Relaxed structures: Ca2ZrHfO6

The crystal structure of Ca2ZrHfO6 was changed from P4/mmm to R3m or P4mm. The composition was held, and the atoms and the lattice relaxed within each structure's symmetry.

Ca2ZrHfO6 (R3m), unstable to distortion according to a learned potential, relaxed in PBE (VASP):
{"group": "R3m", "cell": {"a": 5.8, "c": 14.668}, "sites": [["Ca", "3a", 0, 0, 0.2093], ["Ca", "3a", 0, 0, 0.7099], ["Hf", "3a", 0, 0, 0.491], ["O", "9b", 0.0145, 0.5072, 0.7557], ["O", "9b", 0.0171, 0.5086, 0.2548], ["Zr", "3a", 0, 0, 0.9904]]}
